Computed properties of TiGe2O6 (P-31m)

TiGe2O6 was modelled from ZrSn2O6 (P-31m) by replacing Zr by Ti, then replacing Sn by Ge.

How was it computed?
We optimised the atoms and lattice with plane-wave r2SCAN in our DFT code, keeping the symmetry. We then ran the hybrid HSE06 (VASP) and RPA@r2SCAN (VASP) on the result. For comparison we relaxed it with PBEsol (our DFT code).

Computing times, on virtual CPUs of a shared AMD EPYC server
Method | k-points | One run
r2SCAN (our DFT code) | 5×5×5 | 21 s on 1 CPU
PBEsol (our DFT code) | 5×5×5 | 12 s on 1 CPU
r2SCAN+rVV10 (our DFT code) | 5×5×5 | 9.5 s on 1 CPU
TM (VASP) | 5×5×5 | not given
r2SCANh (our DFT code) | 3×3×3 | 36 s on 1 CPU
HSE06 (VASP) | 3×3×3 | not given
RPA@r2SCAN (VASP) | n/a | not given
HSE06+BSE (VASP) | 6×6×6 | not given
One run is the wall time to compute the 9-atom cell from scratch, at fixed geometry with those k-points, plus any analysis of its bands, orbitals and charges, which differs between methods. The time of a method with +BSE in its name includes its semilocal bands and screening, but not the run whose gap it borrows. The RPA's time for a cell covers about twenty starts of its program, on the primitive cell and several k-meshes, which count as one run.

The RPA's numerical error is about 5 meV per atom in a crystal with a clear gap and 15 in one without, or at times three times that, so it doesn't resolve smaller differences. A static permittivity above about 25 can be sensitive to the pseudopotential for Ti. Programs then differ by 10 to 40%, and two that agree can share an error.

Where are the atoms?
The crystal is trigonal, P-31m (No. 162), with a = 4.803 Å, c = 4.313 Å. Its sites are O 6k (0, 0.3408, 0.262); Ti 1a (0, 0, 0); Ge 2d (1/3, 2/3, 1/2). Ti has 6 O at 1.99 Å; Ge has 6 O at 1.89 Å.

What does the calculation predict?
Property | Method and value
Band gap (eV) | r2SCAN gives 2.54, HSE06 gives 3.75, PBEsol gives 2.13
Formation energy (eV/atom) | r2SCAN gives −2.255, PBEsol gives −2.146, RPA@r2SCAN gives −2.251
Volume per atom (Å³) | r2SCAN gives 9.58, PBEsol gives 9.61
Mean static permittivity | r2SCAN gives 34.8, PBEsol gives 36.6
Bulk modulus (GPa) | PBEsol gives 235
Harmonic-mean electron mass (m_e) | r2SCAN gives 1.346, PBEsol gives 1.255
Harmonic-mean hole mass (m_e) | r2SCAN gives 1.07, PBEsol gives 1.03

In r2SCAN the gap is indirect; the valence edge is mainly O p; the conduction edge is mainly Ti d. Excitons were added by the Bethe-Salpeter equation (HSE06+BSE, in VASP), on r2SCAN bands moved rigidly to the gap of HSE06. In tests, such excitons' binding energies lay 10 to 90% above those of published calculations. The ions are held still. In a polar crystal their screening weakens the real binding, at times severalfold if it is well under 1 eV. The equation's k-mesh and limited bands can put its refractive index 5% off, or 10% near the absorption edge. HSE06's gap is often 1 to 3 eV too narrow in a wide-gap crystal, and about 1 eV in a thin film, which puts the excitons too low by as much, and an index up to 15% too high. In HSE06+BSE, the lowest direct exciton's binding energy is 0.73 eV, the lowest bright exciton's energy is 3.51 eV and the mean refractive index at 589 nm is 2.35. The binding energy counts from the smallest direct gap, and that exciton is dark or weak.

What is known of its stability?
At 0 K, r2SCAN finds no imaginary vibration at the zone centre.